Relaxed structures: LaAlO3

One point defect at a time was put into LaAlO3: O vacancy (site 2 of 2); La vacancy; F interstitial. The perfect cell has 40 atoms. Its lattice was held, and the atoms relaxed.

A neutral O vacancy (site 2 of 2) in LaAlO3 (I4/mcm), 40-atom cell, relaxed in PBE (Quantum ESPRESSO):
{"group": "I422", "cell": {"a": 7.63, "c": 15.366}, "sites": [["Al", "4e", 0, 0, 0.1249], ["Al", "4e", 0, 0, 0.3749], ["Al", "8f", 0, 0.5, 0.1246], ["La", "8g", 0.2493, 0.2493, 0.5], ["La", "8j", 0.2498, 0.2502, 0.25], ["O", "2a", 0, 0, 0], ["O", "4c", 0, 0.5, 0], ["O", "4d", 0, 0.5, 0.25], ["O", "4e", 0, 0, 0.2504], ["O", "16k", 0.0299, 0.2493, 0.376], ["O", "16k", 0.0305, 0.2502, 0.8743]]}

A neutral F interstitial in LaAlO3 (I4/mcm), 40-atom cell, spin-polarized, relaxed in PBE (Quantum ESPRESSO):
41
Lattice="5.3952 -5.3952 0 -5.3952 -5.3952 0 0 5.3952 -7.6832" pbc="T T T"
Al -0.015 -5.391 -7.665
Al -0.024 0.045 -7.659
O -1.505 1.283 -7.677
Al -2.716 -2.689 -7.645
O 3.936 1.264 -7.644
O 1.237 -3.917 -7.521
Al 2.669 -2.649 -7.533
O 1.225 1.485 -7.542
O 1.41 -1.162 -7.359
O -0.02 -5.636 -5.793
La 0.014 -2.583 -5.815
O -2.642 -2.524 -5.792
La -2.725 0.022 -5.77
O 2.837 -2.619 -5.699
O -0.225 -0.015 -5.728
La 2.731 0.007 -5.73
La 0.001 2.675 -5.736
O -1.1 -4.039 -4.32
Al -2.702 -2.68 -3.955
O 1.449 1.246 -4.013
Al 0.054 -5.442 -3.853
O 1.507 -4.192 -3.944
O 4.155 -3.911 -3.77
Al 2.686 -2.701 -3.84
O -4.169 -1.516 -3.829
O 1.224 -1.458 -3.845
Al -0.027 0.016 -3.832
O -1.463 -6.63 -3.669
O -1.499 -1.216 -3.695
O -1.886 -3.529 -2.562
La -0.164 -8.09 -1.939
La -2.757 -5.496 -1.867
O 0.157 -5.331 -1.903
La 2.687 -5.329 -1.907
O 2.626 -2.789 -1.901
La 0.078 -2.654 -1.864
O 0.082 0.112 -1.906
F -3.286 -2.273 -1.587
O -1.302 -1.435 -0.162
O -1.271 -6.82 -0.132
O -3.966 -6.646 -0.031
